Relaxed structures: Zr2NiZnGe2

Biaxial strain was applied to Zr2NiZnGe2 in the (010) plane. Positive strain is tensile. Indices refer to the conventional cell of the ordered crystal (Immm). On the tetragonal axes of the simpler crystal in which Ni and Zn aren't told apart, (010) is of the type {100}. The atoms and the rest of the lattice relaxed, so that the only stress is the imposed one.

Zr2NiZnGe2 (Immm), -0.8% biaxial strain in the (010) plane, relaxed in PBEsol (VASP):
{"group": "Immm", "cell": {"a": 3.683, "b": 3.854, "c": 13.425}, "sites": [["Ge", "4i", 0, 0, 0.1261], ["Ni", "2b", 0, 0.5, 0.5], ["Zn", "2d", 0, 0.5, 0], ["Zr", "4i", 0, 0, 0.3307]]}

Zr2NiZnGe2 (Immm), -1.6% biaxial strain in the (010) plane, relaxed in PBEsol (VASP):
{"group": "Immm", "cell": {"a": 3.653, "b": 3.879, "c": 13.317}, "sites": [["Ge", "4i", 0, 0, 0.126], ["Ni", "2b", 0, 0.5, 0.5], ["Zn", "2d", 0, 0.5, 0], ["Zr", "4i", 0, 0, 0.3309]]}

Zr2NiZnGe2 (Immm), -2.4% biaxial strain in the (010) plane, relaxed in PBEsol (VASP):
{"group": "Immm", "cell": {"a": 3.624, "b": 3.905, "c": 13.208}, "sites": [["Ge", "4i", 0, 0, 0.1259], ["Ni", "2b", 0, 0.5, 0.5], ["Zn", "2d", 0, 0.5, 0], ["Zr", "4i", 0, 0, 0.3311]]}

Zr2NiZnGe2 (Immm), -2.4% biaxial strain in the (010) plane, other dimensions held, relaxed in PBEsol (VASP):
{"group": "Immm", "cell": {"a": 3.624, "b": 3.83, "c": 13.208}, "sites": [["Ge", "4i", 0, 0, 0.1259], ["Ni", "2b", 0, 0.5, 0.5], ["Zn", "2d", 0, 0.5, 0], ["Zr", "4i", 0, 0, 0.3305]]}
